Relaxed structures: MgCdGe2P4

Biaxial strain was applied to MgCdGe2P4 in the (001) plane. Positive strain is tensile. The atoms and the rest of the lattice relaxed, so that the only stress is the imposed one.

MgCdGe2P4 (I-4), relaxed in RPBE (VASP):
{"group": "I-4", "cell": {"a": 5.849, "c": 10.948}, "sites": [["Cd", "2d", 0, 0.5, 0.75], ["Ge", "2b", 0, 0, 0.5], ["Ge", "2c", 0, 0.5, 0.25], ["Mg", "2a", 0, 0, 0], ["P", "8g", 0.2185, 0.2536, 0.377]]}

MgCdGe2P4 (I-4), -2.4% biaxial strain in the (001) plane, relaxed in PBEsol (Quantum ESPRESSO):
{"group": "I-4", "cell": {"a": 5.596, "c": 11.027}, "sites": [["Cd", "2d", 0, 0.5, 0.75], ["Ge", "2b", 0, 0, 0.5], ["Ge", "2c", 0, 0.5, 0.25], ["Mg", "2a", 0, 0, 0], ["P", "8g", 0.2216, 0.2524, 0.376]]}

MgCdGe2P4 (I-4), -1.2% biaxial strain in the (001) plane, relaxed in PBEsol (Quantum ESPRESSO):
{"group": "I-4", "cell": {"a": 5.665, "c": 10.87}, "sites": [["Cd", "2d", 0, 0.5, 0.75], ["Ge", "2b", 0, 0, 0.5], ["Ge", "2c", 0, 0.5, 0.25], ["Mg", "2a", 0, 0, 0], ["P", "8g", 0.2208, 0.2522, 0.3761]]}

MgCdGe2P4 (I-4), +1.2% biaxial strain in the (001) plane, relaxed in PBEsol (Quantum ESPRESSO):
{"group": "I-4", "cell": {"a": 5.802, "c": 10.541}, "sites": [["Cd", "2d", 0, 0.5, 0.75], ["Ge", "2b", 0, 0, 0.5], ["Ge", "2c", 0, 0.5, 0.25], ["Mg", "2a", 0, 0, 0], ["P", "8g", 0.219, 0.2518, 0.3764]]}

MgCdGe2P4 (I-4), +2.4% biaxial strain in the (001) plane, relaxed in PBEsol (Quantum ESPRESSO):
{"group": "I-4", "cell": {"a": 5.871, "c": 10.366}, "sites": [["Cd", "2d", 0, 0.5, 0.75], ["Ge", "2b", 0, 0, 0.5], ["Ge", "2c", 0, 0.5, 0.25], ["Mg", "2a", 0, 0, 0], ["P", "8g", 0.218, 0.2517, 0.3766]]}

MgCdGe2P4 (I-4), +2.4% biaxial strain in the (001) plane, relaxed in RPBE (VASP):
{"group": "I-4", "cell": {"a": 5.99, "c": 10.636}, "sites": [["Cd", "2d", 0, 0.5, 0.75], ["Ge", "2b", 0, 0, 0.5], ["Ge", "2c", 0, 0.5, 0.25], ["Mg", "2a", 0, 0, 0], ["P", "8g", 0.2165, 0.2534, 0.3773]]}

MgCdGe2P4 (I-4), +2.4% biaxial strain in the (001) plane, other dimensions held, relaxed in PBEsol (Quantum ESPRESSO):
{"group": "I-4", "cell": {"a": 5.871, "c": 10.708}, "sites": [["Cd", "2d", 0, 0.5, 0.75], ["Ge", "2b", 0, 0, 0.5], ["Ge", "2c", 0, 0.5, 0.25], ["Mg", "2a", 0, 0, 0], ["P", "8g", 0.2179, 0.2515, 0.3762]]}
